Relaxed structures from a DFT study of SiGe (F-43m) with Sn on 0.926% of the Ge sites (2.2×10²⁰ cm⁻³); ordered alloy, periodic array of neutral dopants, at the undoped r2SCAN lattice

They can include metastable forms, forms that only their symmetry keeps from distorting, and reference structures, such as a clean host or a free molecule. Many lattices were held, and may come from another functional.

A doped cell (107 Ge, 108 Si and 1 Sn atoms), relaxed in r2SCAN on the undoped crystal's lattice:
216
Lattice="16.6404 0 0 0 16.6404 0 0 0 16.6404" pbc="T T T"
Sn 0 0 0
Ge 5.552 0 0
Ge 11.089 0 0
Ge 2.8 2.8 0.001
Ge 8.32 2.772 0
Ge 13.84 2.8 -0.001
Ge 0 5.552 0
Ge 5.559 5.559 0
Ge 11.081 5.559 0
Ge 2.772 8.32 0
Ge 8.32 8.32 0
Ge 13.868 8.32 0
Ge 0 11.089 0
Ge 5.559 11.081 0
Ge 11.081 11.081 0
Ge 2.8 13.84 -0.001
Ge 13.84 13.84 0.001
Ge 8.32 13.868 0
Si 6.934 1.388 1.388
Si 12.478 1.385 1.385
Si 4.179 4.179 1.387
Si 9.705 4.161 1.387
Si 15.255 4.163 1.385
Si 1.388 6.934 1.388
Si 6.939 6.939 1.388
Si 12.479 6.935 1.387
Si 4.161 9.705 1.387
Si 9.701 9.701 1.388
Si 15.252 9.707 1.388
Si 1.385 12.478 1.385
Si 6.935 12.479 1.387
Si 12.461 12.461 1.387
Si 4.163 15.255 1.385
Si 9.707 15.252 1.388
Si 1.465 1.465 1.465
Si 15.175 15.175 1.465
Ge 2.8 0.001 2.8
Ge 8.32 0 2.772
Ge 13.84 -0.001 2.8
Ge 0.001 2.8 2.8
Ge 5.549 2.776 2.776
Ge 11.094 2.774 2.774
Ge 2.776 5.549 2.776
Ge 8.321 5.548 2.775
Ge 13.866 5.547 2.774
Ge 0 8.32 2.772
Ge 5.548 8.321 2.775
Ge 11.092 8.32 2.775
Ge 2.774 11.094 2.774
Ge 8.32 11.092 2.775
Ge 13.864 11.092 2.776
Ge -0.001 13.84 2.8
Ge 5.547 13.866 2.774
Ge 11.092 13.864 2.776
Si 4.179 1.387 4.179
Si 9.705 1.387 4.161
Si 15.255 1.385 4.163
Si 1.387 4.179 4.179
Si 6.935 4.162 4.162
Si 12.48 4.16 4.16
Si 4.162 6.935 4.162
Si 9.707 6.934 4.162
Si 15.253 6.935 4.161
Si 1.387 9.705 4.161
Si 6.934 9.707 4.162
Si 12.479 9.705 4.162
Si 4.16 12.48 4.16
Si 9.705 12.479 4.162
Si 15.253 12.461 4.179
Si 1.385 15.255 4.163
Si 6.935 15.253 4.161
Si 12.461 15.253 4.179
Ge 2.776 2.776 5.549
Ge 8.321 2.775 5.548
Ge 13.866 2.774 5.547
Ge 5.546 5.546 5.546
Ge 11.094 5.546 5.546
Ge 2.775 8.321 5.548
Ge 8.32 8.32 5.549
Ge 13.866 8.32 5.548
Ge 5.546 11.094 5.546
Ge 11.094 11.094 5.546
Ge 2.774 13.866 5.547
Ge 8.32 13.866 5.548
Ge 13.864 13.864 5.549
Ge 0 0 5.552
Ge 5.559 0 5.559
Ge 11.081 0 5.559
Ge 0 5.559 5.559
Ge 0 11.081 5.559
Si 1.388 1.388 6.934
Si 6.939 1.388 6.939
Si 12.479 1.387 6.935
Si 4.162 4.162 6.935
Si 9.707 4.162 6.934
Si 15.253 4.161 6.935
Si 1.388 6.939 6.939
Si 6.933 6.933 6.933
Si 12.479 6.934 6.934
Si 4.162 9.707 6.934
Si 9.707 9.707 6.933
Si 15.252 9.701 6.939
Si 1.387 12.479 6.935
Si 6.934 12.479 6.934
Si 12.479 12.479 6.935
Si 4.161 15.253 6.935
Si 9.701 15.252 6.939
Si 15.252 15.252 6.934
Ge 2.772 0 8.32
Ge 8.32 0 8.32
Ge 13.868 0 8.32
Ge 0 2.772 8.32
Ge 5.548 2.775 8.321
Ge 11.092 2.775 8.32
Ge 2.775 5.548 8.321
Ge 8.32 5.549 8.32
Ge 13.866 5.548 8.32
Ge 0 8.32 8.32
Ge 5.549 8.32 8.32
Ge 11.091 8.32 8.32
Ge 2.775 11.092 8.32
Ge 8.32 11.091 8.32
Ge 13.866 11.092 8.321
Ge 0 13.868 8.32
Ge 5.548 13.866 8.32
Ge 11.092 13.866 8.321
Si 4.161 1.387 9.705
Si 9.701 1.388 9.701
Si 15.252 1.388 9.707
Si 1.387 4.161 9.705
Si 6.934 4.162 9.707
Si 12.479 4.162 9.705
Si 4.162 6.934 9.707
Si 9.707 6.933 9.707
Si 15.252 6.939 9.701
Si 1.388 9.701 9.701
Si 6.933 9.707 9.707
Si 12.479 9.707 9.707
Si 4.162 12.479 9.705
Si 9.707 12.479 9.707
Si 15.253 12.479 9.705
Si 1.388 15.252 9.707
Si 6.939 15.252 9.701
Si 12.479 15.253 9.705
Ge 0 0 11.089
Ge 5.559 0 11.081
Ge 11.081 0 11.081
Ge 2.774 2.774 11.094
Ge 8.32 2.775 11.092
Ge 13.864 2.776 11.092
Ge 5.546 5.546 11.094
Ge 11.094 5.546 11.094
Ge 0 5.559 11.081
Ge 2.775 8.32 11.092
Ge 8.32 8.32 11.091
Ge 13.866 8.321 11.092
Ge 0 11.081 11.081
Ge 5.546 11.094 11.094
Ge 11.094 11.094 11.094
Ge 2.776 13.864 11.092
Ge 8.321 13.866 11.092
Ge 13.866 13.866 11.094
Si 1.385 1.385 12.478
Si 6.935 1.387 12.479
Si 12.461 1.387 12.461
Si 4.16 4.16 12.48
Si 9.705 4.162 12.479
Si 15.253 4.179 12.461
Si 1.387 6.935 12.479
Si 6.934 6.934 12.479
Si 12.479 6.935 12.479
Si 4.162 9.705 12.479
Si 9.707 9.707 12.479
Si 15.253 9.705 12.479
Si 1.387 12.461 12.461
Si 6.935 12.479 12.479
Si 12.48 12.48 12.48
Si 4.179 15.253 12.461
Si 9.705 15.253 12.479
Si 15.255 15.255 12.478
Ge 2.8 -0.001 13.84
Ge 13.84 0.001 13.84
Ge -0.001 2.8 13.84
Ge 0.001 13.84 13.84
Ge 8.32 0 13.868
Ge 5.547 2.774 13.866
Ge 11.092 2.776 13.864
Ge 2.774 5.547 13.866
Ge 8.32 5.548 13.866
Ge 13.864 5.549 13.864
Ge 0 8.32 13.868
Ge 5.548 8.32 13.866
Ge 11.092 8.321 13.866
Ge 2.776 11.092 13.864
Ge 8.321 11.092 13.866
Ge 13.866 11.094 13.866
Ge 5.549 13.864 13.864
Ge 11.094 13.866 13.866
Si 15.175 1.465 15.175
Si 1.465 15.175 15.175
Si 4.163 1.385 15.255
Si 9.707 1.388 15.252
Si 1.385 4.163 15.255
Si 6.935 4.161 15.253
Si 12.461 4.179 15.253
Si 4.161 6.935 15.253
Si 9.701 6.939 15.252
Si 15.252 6.934 15.252
Si 1.388 9.707 15.252
Si 6.939 9.701 15.252
Si 12.479 9.705 15.253
Si 4.179 12.461 15.253
Si 9.705 12.479 15.253
Si 15.255 12.478 15.255
Si 6.934 15.252 15.252
Si 12.478 15.255 15.255
